Relaxed structures: Ba3AsPO8

A uniaxial stress strained Ba3AsPO8 along [0001]. Positive strain is tensile. The atoms and the rest of the lattice relaxed, so that the only stress is the imposed one.

Ba3AsPO8 (R3m), relaxed in r2SCAN (VASP):
{"group": "R3m", "cell": {"a": 5.701, "c": 21.171}, "sites": [["As", "3a", 0, 0, 0.5924], ["Ba", "3a", 0, 0, 0.002], ["Ba", "3a", 0, 0, 0.2071], ["Ba", "3a", 0, 0, 0.7923], ["O", "3a", 0, 0, 0.3343], ["O", "3a", 0, 0, 0.6721], ["O", "9b", 0.0085, 0.5042, 0.2321], ["O", "9b", 0.1856, 0.3711, 0.0988], ["P", "3a", 0, 0, 0.4071]]}

Ba3AsPO8 (R3m), relaxed in PBE (VASP):
{"group": "R3m", "cell": {"a": 5.767, "c": 21.354}, "sites": [["As", "3a", 0, 0, 0.4075], ["Ba", "3a", 0, 0, 0.2085], ["Ba", "3a", 0, 0, 0.7912], ["Ba", "3a", 0, 0, 0.9977], ["O", "3a", 0, 0, 0.3275], ["O", "3a", 0, 0, 0.6663], ["O", "9b", 0.0377, 0.5188, 0.235], ["O", "9b", 0.1702, 0.3405, 0.101], ["P", "3a", 0, 0, 0.5934]]}

Ba3AsPO8 (R3m), +1.5% uniaxial strain along [0001], relaxed in r2SCAN (VASP):
{"group": "R3m", "cell": {"a": 5.678, "c": 21.488}, "sites": [["As", "3a", 0, 0, 0.4073], ["Ba", "3a", 0, 0, 0.2084], ["Ba", "3a", 0, 0, 0.7923], ["Ba", "3a", 0, 0, 0.998], ["O", "3a", 0, 0, 0.3286], ["O", "3a", 0, 0, 0.6648], ["O", "9b", 0.0367, 0.5184, 0.2349], ["O", "9b", 0.1705, 0.341, 0.1009], ["P", "3a", 0, 0, 0.5931]]}

Ba3AsPO8 (R3m), +1.5% uniaxial strain along [0001], relaxed in PBE (VASP):
{"group": "R3m", "cell": {"a": 5.745, "c": 21.674}, "sites": [["As", "3a", 0, 0, 0.4071], ["Ba", "3a", 0, 0, 0.2095], ["Ba", "3a", 0, 0, 0.7902], ["Ba", "3a", 0, 0, 0.9977], ["O", "3a", 0, 0, 0.3282], ["O", "3a", 0, 0, 0.6655], ["O", "9b", 0.0367, 0.5184, 0.2355], ["O", "9b", 0.1699, 0.3397, 0.1006], ["P", "3a", 0, 0, 0.5936]]}

Ba3AsPO8 (R3m), +3% uniaxial strain along [0001], relaxed in r2SCAN (VASP):
{"group": "R3m", "cell": {"a": 5.657, "c": 21.805}, "sites": [["As", "3a", 0, 0, 0.4069], ["Ba", "3a", 0, 0, 0.2092], ["Ba", "3a", 0, 0, 0.7918], ["Ba", "3a", 0, 0, 0.998], ["O", "3a", 0, 0, 0.3293], ["O", "3a", 0, 0, 0.664], ["O", "9b", 0.0358, 0.5179, 0.2353], ["O", "9b", 0.1701, 0.3402, 0.1005], ["P", "3a", 0, 0, 0.5933]]}

Ba3AsPO8 (R3m), +3% uniaxial strain along [0001], relaxed in PBE (VASP):
{"group": "R3m", "cell": {"a": 5.726, "c": 21.995}, "sites": [["As", "3a", 0, 0, 0.5933], ["Ba", "3a", 0, 0, 0.0023], ["Ba", "3a", 0, 0, 0.2108], ["Ba", "3a", 0, 0, 0.7894], ["O", "3a", 0, 0, 0.3353], ["O", "3a", 0, 0, 0.6712], ["O", "9b", 0.0057, 0.5029, 0.2332], ["O", "9b", 0.1846, 0.3692, 0.0973], ["P", "3a", 0, 0, 0.4061]]}

Ba3AsPO8 (R3m), +4.5% uniaxial strain along [0001], relaxed in r2SCAN (VASP):
{"group": "R3m", "cell": {"a": 5.638, "c": 22.123}, "sites": [["As", "3a", 0, 0, 0.4065], ["Ba", "3a", 0, 0, 0.21], ["Ba", "3a", 0, 0, 0.7913], ["Ba", "3a", 0, 0, 0.9981], ["O", "3a", 0, 0, 0.33], ["O", "3a", 0, 0, 0.6632], ["O", "9b", 0.0349, 0.5174, 0.2357], ["O", "9b", 0.1697, 0.3395, 0.1001], ["P", "3a", 0, 0, 0.5935]]}

Ba3AsPO8 (R3m), +4.5% uniaxial strain along [0001], relaxed in PBE (VASP):
{"group": "R3m", "cell": {"a": 5.71, "c": 22.315}, "sites": [["As", "3a", 0, 0, 0.5938], ["Ba", "3a", 0, 0, 0.0024], ["Ba", "3a", 0, 0, 0.212], ["Ba", "3a", 0, 0, 0.7883], ["O", "3a", 0, 0, 0.3359], ["O", "3a", 0, 0, 0.6707], ["O", "9b", 0.0052, 0.5026, 0.2338], ["O", "9b", 0.1843, 0.3685, 0.0967], ["P", "3a", 0, 0, 0.4057]]}

Ba3AsPO8 (R3m), +4.5% uniaxial strain along [0001], other dimensions held, relaxed in r2SCAN (VASP):
{"group": "R3m", "cell": {"a": 5.701, "c": 22.123}, "sites": [["As", "3a", 0, 0, 0.4066], ["Ba", "3a", 0, 0, 0.2105], ["Ba", "3a", 0, 0, 0.7898], ["Ba", "3a", 0, 0, 0.9979], ["O", "3a", 0, 0, 0.3299], ["O", "3a", 0, 0, 0.6636], ["O", "9b", 0.0375, 0.5187, 0.2362], ["O", "9b", 0.171, 0.3419, 0.0998], ["P", "3a", 0, 0, 0.5938]]}

Ba3AsPO8 (R3m), +4.5% uniaxial strain along [0001], other dimensions held, relaxed in PBE (VASP):
{"group": "R3m", "cell": {"a": 5.767, "c": 22.315}, "sites": [["As", "3a", 0, 0, 0.5939], ["Ba", "3a", 0, 0, 0.0026], ["Ba", "3a", 0, 0, 0.2137], ["Ba", "3a", 0, 0, 0.7879], ["O", "3a", 0, 0, 0.3353], ["O", "3a", 0, 0, 0.6708], ["O", "9b", 0.0074, 0.5037, 0.2342], ["O", "9b", 0.1855, 0.371, 0.096], ["P", "3a", 0, 0, 0.4052]]}
